Relaxed structures: Ge2Bi2Te5

In Ge2Bi2Te5, every Bi atom was replaced by Sc, Ga or Sb. Each began in the structure of Ge2Bi2Te5, and the atoms and the lattice relaxed within its symmetry.

Ge2Bi2Te5 (Cm), unstable to distortion according to a learned potential, relaxed in vdW-DF (SIESTA):
{"group": "Cm", "cell": {"a": 14.178, "b": 6.371, "c": 10.023, "beta": 133.18}, "sites": [["Bi", "2a", 0.1752, 0.5, 0.7844], ["Bi", "2a", 0.3132, 0, 0.2053], ["Ge", "2a", 0.0719, 0, 0.3493], ["Ge", "2a", 0.4839, 0, 0.9698], ["Te", "2a", 0.0078, 0, 0.0149], ["Te", "2a", 0.1075, 0.5, 0.4109], ["Te", "2a", 0.2232, 0, 0.8224], ["Te", "2a", 0.3139, 0.5, 0.2208], ["Te", "2a", 0.4033, 0, 0.6222]]}

Ge2Sc2Te5 (Cm), relaxed in vdW-DF (SIESTA):
{"group": "Cm", "cell": {"a": 13.651, "b": 6.094, "c": 9.673, "beta": 134.8}, "sites": [["Ge", "2a", 0.2806, 0, 0.1999], ["Ge", "2a", 0.4908, 0, 0.0176], ["Sc", "2a", 0.1069, 0, 0.408], ["Sc", "2a", 0.4096, 0.5, 0.59], ["Te", "2a", 0.1155, 0.5, 0.4088], ["Te", "2a", 0.1926, 0, 0.7787], ["Te", "2a", 0.3133, 0.5, 0.211], ["Te", "2a", 0.3941, 0, 0.5906], ["Te", "2a", 0.4965, 0.5, 0.9954]]}

Ge2Ga2Te5 (Cm), unstable to distortion according to a learned potential, relaxed in vdW-DF (SIESTA):
{"group": "Cm", "cell": {"a": 13.746, "b": 6.143, "c": 9.455, "beta": 133.35}, "sites": [["Ga", "2a", 0.158, 0.5, 0.5408], ["Ga", "2a", 0.3083, 0, 0.4122], ["Ge", "2a", 0.0849, 0, 0.7993], ["Ge", "2a", 0.4791, 0, 0.9836], ["Te", "2a", 0.0289, 0, 0.0343], ["Te", "2a", 0.1094, 0.5, 0.7842], ["Te", "2a", 0.2184, 0, 0.6111], ["Te", "2a", 0.3098, 0.5, 0.4398], ["Te", "2a", 0.4031, 0, 0.1947]]}

Ge2Sb2Te5 (Cm), relaxed in vdW-DF (SIESTA):
{"group": "Cm", "cell": {"a": 14.031, "b": 6.289, "c": 9.899, "beta": 133.36}, "sites": [["Ge", "2a", 0.0718, 0, 0.3485], ["Ge", "2a", 0.4856, 0, 0.973], ["Sb", "2a", 0.1752, 0.5, 0.7875], ["Sb", "2a", 0.3128, 0, 0.1997], ["Te", "2a", 0.009, 0, 0.0118], ["Te", "2a", 0.1064, 0.5, 0.4134], ["Te", "2a", 0.2193, 0, 0.8208], ["Te", "2a", 0.3127, 0.5, 0.2223], ["Te", "2a", 0.4073, 0, 0.6229]]}
